Relaxed structures: Ge3Sn3N8

In Ge3Sn3N8, every Ge atom was replaced by Ti, Zr or Hf. Each began in the structure of Ge3Sn3N8, and the atoms and the lattice relaxed within its symmetry.

Hf3Sn3N8 (P-6), held on the lattice of Ge3Sn3N8, relaxed in PBE:
{"group": "P-6", "cell": {"a": 8.516, "c": 3.28}, "sites": [["Hf", "3k", 0.1386, 0.4074, 0.5], ["N", "1d", "1/3", "2/3", 0.5], ["N", "1e", "2/3", "1/3", 0], ["N", "3j", 0.3789, 0.0091, 0], ["N", "3k", 0.2684, 0.2619, 0.5], ["Sn", "3j", 0.4112, 0.2724, 0]]}
